Magnetic moments of ErFe6Ge6 (P6/mmm)

The starting structure is Materials Project mp-1104963.

VASP relaxed the atoms and the lattice in PBE, with PBE PAW potentials (Fe_pv, Ge_d, Er_3), a 520 eV cutoff, Gaussian smearing of 0.1 eV and 6×6×3 k-points along the computed cell's own vectors. The spins are collinear and spin–orbit coupling is left out, so no moment has an orbital part. An atom's moment is the part within a sphere round it, so the atoms' moments needn't add up to the cell's. In a test, such moments on V to Ni lay typically 0.2 to 0.4 μB from measured ordered moments. In a test, a search of spin orders like the one below ended with antiparallel spins for three in four known antiferromagnets, and with parallel ones for seven in eight ferromagnets.

Computing times, on virtual CPUs of a shared server
Method | k-points | Work | Runs | Total CPU time
PBE (VASP) | 6×6×3 | 1 cell of 13 atoms, relaxed | 8 | 9.8 h
A total includes any relaxation, mostly from another method's geometry, and further runs for band edges, spin states, other properties or references, whose cells and meshes can differ.

The 4f electrons of Er are frozen in the core, as in Er³⁺, so no computed moment includes theirs. By Hund's rules the free ion has 9 μB, from spin and orbit together, and a crystal's field can lower that. The PBE formation energy is against the pure elements, each relaxed by the same method, and has no fitted corrections. In a test on known compounds, such values lay typically 0.05 eV per atom from measured enthalpies, and over 0.18 in one case of ten. It doesn't show whether the crystal is stable against other compounds.

Net spin moment of the 13-atom cell, without the 4f electrons of Er: PBE gives 0.00 μB
Formation energy: PBE gives −0.286 eV/atom
Volume: PBE gives 14.04 Å³ per atom

In PBE the state given has antiparallel spins that cancel, and no gap or one of under 0.1 eV. Its spins started with sizes of 3 μB on Fe. The crystal was first relaxed from a start with parallel spins, and two other patterns of signs were then tried at that geometry. The lower lay 23 meV per atom of Fe below the first state, so it was relaxed in its turn and is the one given. The first had parallel spins, with a net moment of 10.64 μB for this cell. An order that wasn't tried may lie lower. The relaxation kept the symmetry of the atoms and their starting spins. Any distortions of under 0.02 Å were then averaged out.

The crystal is hexagonal (P6/mmm). Its 13-atom cell in extended XYZ format, in Å:
13
Lattice="5.0903 0 0 -2.5451 4.4083 0 0 0 8.1315" pbc="T T T"
Fe 1.273 2.204 6.098
Fe 2.545 0 6.098
Fe -1.273 2.204 6.098
Fe 1.273 2.204 2.034
Fe 2.545 0 2.034
Fe -1.273 2.204 2.034
Ge 2.545 1.469 0
Ge 0 2.939 0
Ge 2.545 1.469 4.066
Ge 0 2.939 4.066
Ge 0 0 5.324
Ge 0 0 2.807
Er 0 0 0

Spin moments in μB, without the 4f electrons of Er, in the same order of atoms:
PBE: 1.92 1.92 1.92 −1.92 −1.92 −1.92 0.00 0.00 0.00 0.00 −0.06 0.06 0.00

The measured lattice constant a is 5.10638 Å at 293 K (Oleksyn et al., 1997), while PBE gives 5.090 Å.